Computed properties of HfPdRuGa (F-43m)

HfPdRuGa was built from HfPdNiGa (F-43m) by replacing Ni by Ru.

The geometry is from r2SCAN (our DFT code, 500 eV cutoff) under symmetry constraints. Values from the hybrid HSE06 (our DFT code), PBEsol (our DFT code) and the machine-learned potential MACE-MPA-0 follow a separate relaxation.

Computing times, on virtual CPUs of a shared AMD EPYC server
Method | k-points | One run
r2SCAN (our DFT code) | 10×10×10 | 34 s on 1 CPU
r2SCAN (VASP) | 10×10×10 | not given
PBEsol (our DFT code) | 10×10×10 | 21 s on 1 CPU
SCAN (VASP) | 10×10×10 | not given
rMS-RPBEl (VASP) | 10×10×10 | not given
HSE06 (our DFT code) | 8×8×8 | 52 s on 4 CPUs
RPA@PBEsol (VASP) | n/a | not given
MACE-MPA-0 | n/a | under 1 s on 1 CPU
One run is the wall time to compute the 4-atom cell from scratch, at fixed geometry with those k-points, plus any analysis of its bands, orbitals and charges, which differs between methods. The RPA's time for a cell covers about twenty starts of its program, on the primitive cell and several k-meshes, which count as one run.

A machine-learned potential finds that this structure, once disturbed, distorts and gains at least 25 meV per atom. The Fermi velocity is from interpolated bands, which at times puts it 10 to 20% too low. HSE06 tends to make a metal's bands too wide and its moments too large, so a GGA is often nearer to measurement. The density of states is a broadened average over interpolated bands, and can be 20% or more from the value at the Fermi level itself.

The crystal is cubic (F-43m). Its primitive cell in extended XYZ format, in Å:
4
Lattice="0 3.1501 3.1501 3.1501 0 3.1501 3.1501 3.1501 0" pbc="T T T"
Ru 4.725 4.725 4.725
Ga 3.15 3.15 3.15
Pd 1.575 1.575 1.575
Hf 0 0 0

Formation energy (eV/atom): r2SCAN gives −0.664, HSE06 gives −0.785, PBEsol gives −0.634, MACE-MPA-0 gives −0.651
Volume per atom (Å³): r2SCAN gives 15.63, HSE06 gives 15.64, PBEsol gives 15.40, MACE-MPA-0 gives 15.75
Bulk modulus (GPa): MACE-MPA-0 gives 178
Density of states at E_F (states/eV per atom): r2SCAN gives 0.63, HSE06 gives 0.55, PBEsol gives 0.65
Highest phonon at Γ (cm⁻¹): HSE06 gives 168, PBEsol gives 170, MACE-MPA-0 gives 161
Mean Fermi velocity (10⁵ m/s): r2SCAN gives 4.3, HSE06 gives 5.1, PBEsol gives 4.1

It has no band gap in r2SCAN. It has none in HSE06 either.

At 0 K, r2SCAN finds it unstable against strain. The RPA's numerical error is about 5 meV per atom in a crystal with a clear gap and 15 in one without (40 in a magnetic metal), or at times three times that, so it doesn't resolve smaller differences. In RPA@PBEsol (VASP), at the r2SCAN geometry and so with some strain energy, this crystal's formation energy from the elements is −0.665 eV/atom.